Relaxed structures: Mo2STe3

One point defect at a time was put into Mo2STe3: Mo-on-Te antisite (site 1 of 3); S interstitial. The perfect cell has 48 atoms. Its lattice was held, and the atoms relaxed.

A neutral Mo-on-Te antisite (site 1 of 3) in Mo2STe3 (P-6m2), 48-atom cell, spin-polarized, relaxed in r2SCAN+rVV10:
{"group": "P3m1", "cell": {"a": 6.884, "c": 27.522}, "sites": [["Mo", "1a", 0, 0, 0.0008], ["Mo", "1a", 0, 0, 0.1791], ["Mo", "1a", 0, 0, 0.4998], ["Mo", "1b", "1/3", "2/3", 0.2357], ["Mo", "1b", "1/3", "2/3", 0.762], ["Mo", "3d", 0, 0.5, 0.4999], ["Mo", "3d", 0.0003, 0.5002, 0.0014], ["Mo", "3d", 0.3322, 0.1661, 0.2356], ["Mo", "3d", 0.3333, 0.1667, 0.762], ["S", "1b", "1/3", "2/3", 0.0547], ["S", "1b", "1/3", "2/3", 0.9478], ["S", "3d", 0.3307, 0.1654, 0.0547], ["S", "3d", 0.3342, 0.1671, 0.9477], ["Te", "1a", 0, 0, 0.3038], ["Te", "1a", 0, 0, 0.6955], ["Te", "1a", 0, 0, 0.8287], ["Te", "1b", "1/3", "2/3", 0.4334], ["Te", "1b", "1/3", "2/3", 0.5666], ["Te", "3d", 0, 0.5, 0.8287], ["Te", "3d", 0.0022, 0.5011, 0.3039], ["Te", "3d", 0.0026, 0.5013, 0.1681], ["Te", "3d", 0.3332, 0.1666, 0.5666], ["Te", "3d", 0.3335, 0.1668, 0.4333], ["Te", "3d", 0.5, 0, 0.6955]]}

A neutral Mo-on-Te antisite (site 1 of 3) in Mo2STe3 (P-6m2), 48-atom cell, spin-polarized, relaxed in rVV10 (doubtful):
{"group": "P3m1", "cell": {"a": 6.991, "c": 27.557}, "sites": [["Mo", "1a", 0, 0, 0.0009], ["Mo", "1a", 0, 0, 0.1738], ["Mo", "1a", 0, 0, 0.4998], ["Mo", "1b", "1/3", "2/3", 0.2348], ["Mo", "1b", "1/3", "2/3", 0.7628], ["Mo", "3d", 0.0005, 0.5002, 0.0017], ["Mo", "3d", 0.0008, 0.5004, 0.5001], ["Mo", "3d", 0.3079, 0.154, 0.2334], ["Mo", "3d", 0.3333, 0.1666, 0.7629], ["S", "1b", "1/3", "2/3", 0.0554], ["S", "1b", "1/3", "2/3", 0.9475], ["S", "3d", 0.3297, 0.1649, 0.0555], ["S", "3d", 0.3344, 0.1672, 0.9474], ["Te", "1a", 0, 0, 0.309], ["Te", "1a", 0, 0, 0.6953], ["Te", "1a", 0, 0, 0.8306], ["Te", "1b", "1/3", "2/3", 0.4322], ["Te", "1b", "1/3", "2/3", 0.5679], ["Te", "3d", 0.0001, 0.5, 0.8306], ["Te", "3d", 0.0003, 0.5001, 0.3027], ["Te", "3d", 0.0007, 0.5004, 0.167], ["Te", "3d", 0.3331, 0.1665, 0.5677], ["Te", "3d", 0.3341, 0.1671, 0.4324], ["Te", "3d", 0.5, 0.0001, 0.6953]]}

A neutral S interstitial in Mo2STe3 (P-6m2), 48-atom cell, spin-polarized, relaxed in r2SCAN+rVV10 (doubtful: the cells may differ in a second way, such as a distortion that only some of them made, so their differences needn't come from the stated change):
49
Lattice="3.442 5.9617 0 -6.884 0 0 0 0 27.5225" pbc="T T T"
Mo -3.004 1.74 0.12
Mo 0.438 1.74 0.119
Mo -1.283 4.721 0.12
Mo 2.159 4.721 0.117
S -4.725 0.746 1.59
S -1.283 0.746 1.589
S -3.005 3.727 1.59
S 0.439 3.727 1.589
Te -2.99 1.732 4.63
Te 0.451 1.732 4.631
Te -1.269 4.713 4.63
Te 2.173 4.713 4.63
Mo -4.71 0.737 6.454
Mo -1.27 0.737 6.456
Mo -2.99 3.719 6.455
Mo 0.453 3.721 6.456
Te -2.99 1.732 8.28
Te 0.453 1.731 8.276
Te -1.269 4.713 8.28
Te 2.174 4.712 8.283
Te -4.702 0.733 11.571
Te -1.245 0.742 11.559
Te -2.967 3.706 11.605
Te 0.461 3.697 11.559
Mo -2.97 1.673 13.406
Mo 0.467 1.723 13.424
Mo -1.208 4.725 13.406
Mo 2.146 4.728 13.372
Te -2.989 3.718 15.098
Te -4.693 0.728 15.274
Te -1.253 0.71 15.258
Te 0.485 3.719 15.258
S -2.074 3.19 17.423
Te -4.752 2.736 19.485
Te -3.02 5.737 19.485
Te 0.42 5.725 19.476
Te -1.292 2.738 19.692
Mo 2.143 4.73 21.329
Mo -3.079 1.72 21.352
Mo 0.477 1.717 21.375
Mo -1.304 4.796 21.352
Te -1.304 2.746 23.132
Te -4.737 2.758 23.193
Te -3.031 5.712 23.193
Te 0.431 5.718 23.186
S -4.726 0.747 26.177
S -1.284 0.749 26.177
S -3.003 3.726 26.179
S 0.435 3.726 26.177

A neutral S interstitial in Mo2STe3 (P-6m2), 48-atom cell, spin-polarized, relaxed in rVV10 (doubtful: the cells may differ in a second way, such as a distortion that only some of them made, so their differences needn't come from the stated change):
49
Lattice="3.4955 6.0544 0 -6.9911 0 0 0 0 27.5566" pbc="T T T"
Mo -3.037 1.759 0.101
Mo 0.459 1.759 0.1
Mo -1.289 4.786 0.101
Mo 2.206 4.786 0.098
S -1.289 0.749 1.587
S -4.785 0.75 1.587
S -3.038 3.778 1.588
S 0.459 3.777 1.587
Te -3.051 1.767 4.594
Te 0.444 1.768 4.596
Te -1.304 4.794 4.594
Te 2.192 4.794 4.594
Mo -4.798 0.757 6.448
Mo -1.306 0.757 6.45
Mo -3.052 3.786 6.449
Mo 0.444 3.788 6.45
Te -3.053 1.769 8.303
Te 0.444 1.767 8.297
Te -1.305 4.795 8.303
Te 2.192 4.794 8.305
Te -4.817 0.768 11.573
Te -1.302 0.777 11.56
Te -3.054 3.787 11.622
Te 0.429 3.774 11.56
Mo -3.056 1.706 13.44
Mo -1.253 4.829 13.44
Mo 2.124 4.834 13.406
Mo 0.435 1.773 13.465
Te -3.079 3.801 15.128
Te -1.314 0.745 15.334
Te -4.806 0.762 15.348
Te 0.45 3.801 15.334
S -2.143 3.261 17.432
Te -4.784 2.751 19.492
Te -3.022 5.803 19.492
Te 0.47 5.788 19.48
Te -1.26 2.751 19.72
Mo -3.089 1.718 21.395
Mo 0.537 1.714 21.425
Mo 2.22 4.778 21.368
Mo -1.28 4.852 21.395
Te -1.281 2.763 23.199
Te -4.765 2.777 23.267
Te -3.035 5.774 23.267
Te 0.481 5.782 23.256
S -4.784 0.749 26.177
S -1.289 0.753 26.177
S -3.033 3.775 26.18
S 0.456 3.775 26.177
